Orthorhombic Be2DyGd from first principles

The starting structure is that of DyAl (Pbcm), with the Dy on one of its sites replaced by Gd, and Al replaced by Be.

Method
VASP relaxed the atoms and the lattice in PBE+U, with PBE PAW potentials (Be, Gd, Dy_3), a 520 eV cutoff, Gaussian smearing of 0.1 eV, U = 6 eV on Gd f and 5×3×5 k-points along the computed cell's own vectors. The spins are collinear and spin–orbit coupling is left out, so no moment has an orbital part. An atom's moment is the part within a sphere round it, so the atoms' moments needn't add up to the cell's. In a test, a search of spin orders like the one below ended with antiparallel spins for three in four known antiferromagnets, and with parallel ones for seven in eight ferromagnets.

Computing times, on virtual CPUs of a shared server
Method | k-points | Work | Runs | Total CPU time
PBE+U (VASP) | 5×3×5 | 1 cell of 16 atoms, relaxed | 5 | 9.7 h
A total includes any relaxation, mostly from another method's geometry, and further runs for band edges, spin states, other properties or references, whose cells and meshes can differ.

The 4f electrons of Dy are frozen in the core, as in Dy³⁺, so no computed moment includes theirs. By Hund's rules the free ion has 10 μB, from spin and orbit together, and a crystal's field can lower that. The PBE+U formation energy is against the pure elements, each relaxed by the same method, and has no fitted corrections. In a test on known compounds, such values lay typically 0.05 eV per atom from measured enthalpies, and over 0.18 in one case of ten.

Results
Property | Method and value
Net spin moment of the 16-atom cell, without the 4f electrons of Dy | PBE+U gives 30.44 μB
Formation energy | PBE+U gives 0.149 eV/atom
Volume | PBE+U gives 19.35 Å³ per atom

In PBE+U the state given has parallel spins, and no gap or one of under 0.1 eV. Its spins started with sizes of 7 μB on Gd. The crystal was first relaxed from a start with parallel spins, and two other patterns of signs were then tried at that geometry. The first state is the one given. The nearest other had antiparallel spins that cancel, and lay 11 meV per atom of Gd above it. An order that wasn't tried may lie lower. The relaxation kept the symmetry of the atoms and their starting spins. Any distortions of under 0.02 Å were then averaged out.

As the formation energy is positive, the crystal is unstable against its elements in this method.

Structure
The crystal is orthorhombic (Pbcm). Its 16-atom cell in JSON:
{"lattice_angstrom": [[5.5212, 0.0, 0.0], [0.0, 10.8792, 0.0], [0.0, 0.0, 5.1546]], "species": ["Be", "Be", "Be", "Be", "Be", "Be", "Be", "Be", "Gd", "Gd", "Gd", "Gd", "Dy", "Dy", "Dy", "Dy"], "fractional": [[0.8868, 0.25, 0.0], [0.1132, 0.75, 0.5], [0.1132, 0.75, 0.0], [0.8868, 0.25, 0.5], [0.3222, 0.6127, 0.75], [0.6778, 0.3873, 0.25], [0.3222, 0.8873, 0.25], [0.6778, 0.1127, 0.75], [0.8307, 0.5149, 0.75], [0.1693, 0.4851, 0.25], [0.8307, 0.9851, 0.25], [0.1693, 0.0149, 0.75], [0.6029, 0.8358, 0.75], [0.3971, 0.1642, 0.25], [0.6029, 0.6642, 0.25], [0.3971, 0.3358, 0.75]]}

Spin moments in μB, without the 4f electrons of Dy, in the same order of atoms:
PBE+U: 0.00 0.00 0.00 0.00 −0.01 −0.01 −0.01 −0.01 7.03 7.03 7.03 7.03 0.09 0.09 0.09 0.09